Relaxed structures: RhAl2Cu2

Biaxial strain was applied to RhAl2Cu2 in the (001) plane. Positive strain is tensile. The atoms and the rest of the lattice relaxed, so that the only stress is the imposed one.

RhAl2Cu2 (P4/m), relaxed in PBEsol (GPAW):
{"group": "P4/m", "cell": {"a": 6.213, "c": 3.347}, "sites": [["Al", "4j", 0.1991, 0.382, 0], ["Cu", "4k", 0.0973, 0.6899, 0.5], ["Rh", "1a", 0, 0, 0], ["Rh", "1d", 0.5, 0.5, 0.5]]}

RhAl2Cu2 (P4/m), relaxed in mBEEF (VASP) (doubtful: it relaxed to a cell whose proportions differ from the given one's by over 8%):
{"group": "P4/m", "cell": {"a": 6.517, "c": 2.966}, "sites": [["Al", "4j", 0.1992, 0.3792, 0], ["Cu", "4k", 0.0992, 0.6807, 0.5], ["Rh", "1a", 0, 0, 0], ["Rh", "1d", 0.5, 0.5, 0.5]]}

RhAl2Cu2 (P4/m), -0.5% biaxial strain in the (001) plane, relaxed in PBEsol (GPAW) (doubtful):
{"group": "P4/m", "cell": {"a": 6.187, "c": 3.375}, "sites": [["Al", "4j", 0.1991, 0.3818, 0], ["Cu", "4k", 0.0969, 0.6907, 0.5], ["Rh", "1a", 0, 0, 0], ["Rh", "1d", 0.5, 0.5, 0.5]]}

RhAl2Cu2 (P4/m), -0.5% biaxial strain in the (001) plane, relaxed in mBEEF (VASP) (doubtful: it relaxed to a cell whose proportions differ from the given one's by over 8%):
{"group": "P4/m", "cell": {"a": 6.308, "c": 3.169}, "sites": [["Al", "4j", 0.2018, 0.3767, 0], ["Cu", "4k", 0.095, 0.6782, 0.5], ["Rh", "1a", 0, 0, 0], ["Rh", "1d", 0.5, 0.5, 0.5]]}

RhAl2Cu2 (P4/m), -1% biaxial strain in the (001) plane, relaxed in PBEsol (GPAW) (doubtful):
{"group": "P4/m", "cell": {"a": 6.155, "c": 3.408}, "sites": [["Al", "4j", 0.1991, 0.3816, 0], ["Cu", "4k", 0.0964, 0.6917, 0.5], ["Rh", "1a", 0, 0, 0], ["Rh", "1d", 0.5, 0.5, 0.5]]}

RhAl2Cu2 (P4/m), -1% biaxial strain in the (001) plane, relaxed in mBEEF (VASP) (doubtful: it relaxed to a cell whose proportions differ from the given one's by over 8%):
{"group": "P4/m", "cell": {"a": 6.276, "c": 3.202}, "sites": [["Al", "4j", 0.2007, 0.3804, 0], ["Cu", "4k", 0.0948, 0.6863, 0.5], ["Rh", "1a", 0, 0, 0], ["Rh", "1d", 0.5, 0.5, 0.5]]}

RhAl2Cu2 (P4/m), -1.5% biaxial strain in the (001) plane, relaxed in PBEsol (GPAW) (doubtful):
{"group": "P4/m", "cell": {"a": 6.124, "c": 3.442}, "sites": [["Al", "4j", 0.1993, 0.3813, 0], ["Cu", "4k", 0.0959, 0.6925, 0.5], ["Rh", "1a", 0, 0, 0], ["Rh", "1d", 0.5, 0.5, 0.5]]}

RhAl2Cu2 (P4/m), -1.5% biaxial strain in the (001) plane, relaxed in mBEEF (VASP) (doubtful: it relaxed to a cell whose proportions differ from the given one's by over 8%):
{"group": "P4/m", "cell": {"a": 6.244, "c": 3.228}, "sites": [["Al", "4j", 0.2005, 0.3802, 0], ["Cu", "4k", 0.095, 0.6865, 0.5], ["Rh", "1a", 0, 0, 0], ["Rh", "1d", 0.5, 0.5, 0.5]]}

RhAl2Cu2 (P4/m), -1.5% biaxial strain in the (001) plane, other dimensions held, relaxed in PBEsol (GPAW) (doubtful):
{"group": "P4/m", "cell": {"a": 6.124, "c": 3.342}, "sites": [["Al", "4j", 0.1985, 0.3826, 0], ["Cu", "4k", 0.0973, 0.6904, 0.5], ["Rh", "1a", 0, 0, 0], ["Rh", "1d", 0.5, 0.5, 0.5]]}

RhAl2Cu2 (P4/m), -1.5% biaxial strain in the (001) plane, other dimensions held, relaxed in mBEEF (VASP) (doubtful: it relaxed to a cell whose proportions differ from the given one's by over 8%):
{"group": "P4/m", "cell": {"a": 6.244, "c": 3.154}, "sites": [["Al", "4j", 0.2001, 0.3811, 0], ["Cu", "4k", 0.0956, 0.6857, 0.5], ["Rh", "1a", 0, 0, 0], ["Rh", "1d", 0.5, 0.5, 0.5]]}
